Relaxed structures: VTaNbC3

Films of VTaNbC3 with (010) faces were cut to different thicknesses. Each has the bulk's composition, and bare surfaces. Indices refer to the conventional cell of the ordered crystal (Imm2). The in-plane lattice was held at the bulk's, and all atoms relaxed.

VTaNbC3 (Imm2), relaxed in PBE (VASP):
{"group": "Imm2", "cell": {"a": 3.105, "b": 4.403, "c": 9.298}, "sites": [["C", "2b", 0, 0.5, 0.0014], ["C", "2b", 0, 0.5, 0.338], ["C", "2b", 0, 0.5, 0.6604], ["Nb", "2a", 0, 0, 0.3352], ["Ta", "2a", 0, 0, 0.6662], ["V", "2a", 0, 0, 0.9987]]}

The (010) surface of VTaNbC3 (Imm2), 4.4 Å film, relaxed in PBE (VASP):
12
Lattice="9.2981 0 0 0 3.1052 0 0 0 15.2014" pbc="T T F"
C 9.282 0 6.403
C 3.183 0 6.54
C 6.13 0 6.528
Nb 1.574 1.553 6.543
Ta 7.713 1.553 6.562
V 4.661 1.553 6.731
V 0.012 0 8.471
Ta 3.064 0 8.64
Nb 6.223 0 8.659
C 1.481 1.553 8.674
C 7.832 1.553 8.662
C 4.633 1.553 8.799

The (010) surface of VTaNbC3 (Imm2), 6.6 Å film, relaxed in PBE (VASP):
18
Lattice="9.2981 0 0 0 3.1052 0 0 0 17.4028" pbc="T T F"
C 3.173 0 6.448
C 6.145 0 6.431
C 9.284 0 6.445
Nb 1.57 1.553 6.625
Ta 7.722 1.553 6.63
V 4.649 1.553 6.716
V 0.023 0 8.701
Ta 3.108 0 8.701
Nb 6.167 0 8.701
C 1.507 1.553 8.701
C 4.634 1.553 8.701
C 7.806 1.553 8.701
V 4.649 1.553 10.687
Nb 1.57 1.553 10.778
Ta 7.722 1.553 10.773
C 3.173 0 10.955
C 6.145 0 10.972
C 9.284 0 10.958

The (010) surface of VTaNbC3 (Imm2), 8.8 Å film, relaxed in PBE (VASP):
24
Lattice="9.2981 0 0 0 3.1052 0 0 0 19.6043" pbc="T T F"
C 9.285 0 6.445
C 3.178 0 6.48
C 6.139 0 6.479
Nb 1.582 1.553 6.598
Ta 7.717 1.553 6.614
V 4.649 1.553 6.738
C 1.505 1.553 8.633
C 7.805 1.553 8.65
C 4.633 1.553 8.716
V 0.022 0 8.782
Ta 3.112 0 8.756
Nb 6.16 0 8.775
Nb 1.511 1.553 10.829
V 4.671 1.553 10.822
Ta 7.761 1.553 10.848
C 9.282 0 10.888
C 3.156 0 10.955
C 6.154 0 10.971
V 0 0 12.866
Ta 3.068 0 12.99
Nb 6.231 0 13.007
C 1.49 1.553 13.125
C 7.827 1.553 13.125
C 4.636 1.553 13.159
